Relaxed structures: ZrWS2

A uniaxial stress strained ZrWS2 along [010]. Positive strain is tensile. Indices refer to the conventional cell of the ordered crystal (Pmm2). On the hexagonal axes of the simpler crystal in which Zr and W aren't told apart, [010] is of the type <0001>. The atoms and the rest of the lattice relaxed, so that the only stress is the imposed one.

ZrWS2 (Pmm2), -1% uniaxial strain along [010], relaxed in PBE (GPAW):
{"group": "Pmm2", "cell": {"a": 3.31, "b": 3.344, "c": 5.766}, "sites": [["S", "1b", 0, 0.5, 0.5139], ["S", "1d", 0.5, 0.5, 0.9888], ["W", "1c", 0.5, 0, 0.6564], ["Zr", "1a", 0, 0, 0.1742]]}

ZrWS2 (Pmm2), -2% uniaxial strain along [010], relaxed in PBE (GPAW):
{"group": "Pmm2", "cell": {"a": 3.31, "b": 3.321, "c": 5.788}, "sites": [["S", "1c", 0.5, 0, 0.486], ["S", "1d", 0.5, 0.5, 0.0114], ["W", "1b", 0, 0.5, 0.3432], ["Zr", "1a", 0, 0, 0.8262]]}

ZrWS2 (Pmm2), -3% uniaxial strain along [010], relaxed in PBE (GPAW):
{"group": "Pmm2", "cell": {"a": 3.276, "b": 3.331, "c": 5.813}, "sites": [["S", "1c", 0.5, 0, 0.486], ["S", "1d", 0.5, 0.5, 0.0115], ["W", "1b", 0, 0.5, 0.3427], ["Zr", "1a", 0, 0, 0.8264]]}

ZrWS2 (Pmm2), -3% uniaxial strain along [010], other dimensions held, relaxed in PBE (GPAW):
{"group": "Pmm2", "cell": {"a": 3.276, "b": 3.299, "c": 5.747}, "sites": [["S", "1c", 0.5, 0, 0.4862], ["S", "1d", 0.5, 0.5, 0.0113], ["W", "1b", 0, 0.5, 0.3422], ["Zr", "1a", 0, 0, 0.827]]}
